Relaxed structures: B4PAsSb2

In B4PAsSb2, every As atom was replaced by N or Bi. Each began in the structure of B4PAsSb2, and the atoms and the lattice relaxed within its symmetry.

B4PAsSb2 (Pmm2), relaxed in PBEsol (VASP):
{"group": "Pmm2", "cell": {"a": 3.488, "b": 3.492, "c": 9.934}, "sites": [["As", "1b", 0, 0.5, 0.1111], ["B", "1a", 0, 0, 0.5024], ["B", "1a", 0, 0, 0.9918], ["B", "1d", 0.5, 0.5, 0.2274], ["B", "1d", 0.5, 0.5, 0.7787], ["P", "1c", 0.5, 0, 0.8841], ["Sb", "1b", 0, 0.5, 0.6387], ["Sb", "1c", 0.5, 0, 0.3659]]}

B4PNSb2 (Pmm2), unstable to distortion according to a learned potential, relaxed in PBEsol (VASP):
{"group": "Pmm2", "cell": {"a": 3.312, "b": 3.33, "c": 9.394}, "sites": [["B", "1a", 0, 0, 0.5074], ["B", "1a", 0, 0, 0.9793], ["B", "1d", 0.5, 0.5, 0.2056], ["B", "1d", 0.5, 0.5, 0.8092], ["N", "1c", 0.5, 0, 0.8927], ["P", "1b", 0, 0.5, 0.0933], ["Sb", "1b", 0, 0.5, 0.6545], ["Sb", "1c", 0.5, 0, 0.3581]]}

B4PBiSb2 (Pmm2), relaxed in PBEsol (VASP):
{"group": "Pmm2", "cell": {"a": 3.599, "b": 3.603, "c": 10.279}, "sites": [["B", "1a", 0, 0, 0.5091], ["B", "1a", 0, 0, 0.9696], ["B", "1d", 0.5, 0.5, 0.2512], ["B", "1d", 0.5, 0.5, 0.7701], ["Bi", "1b", 0, 0.5, 0.1117], ["P", "1c", 0.5, 0, 0.8709], ["Sb", "1b", 0, 0.5, 0.6382], ["Sb", "1c", 0.5, 0, 0.3792]]}
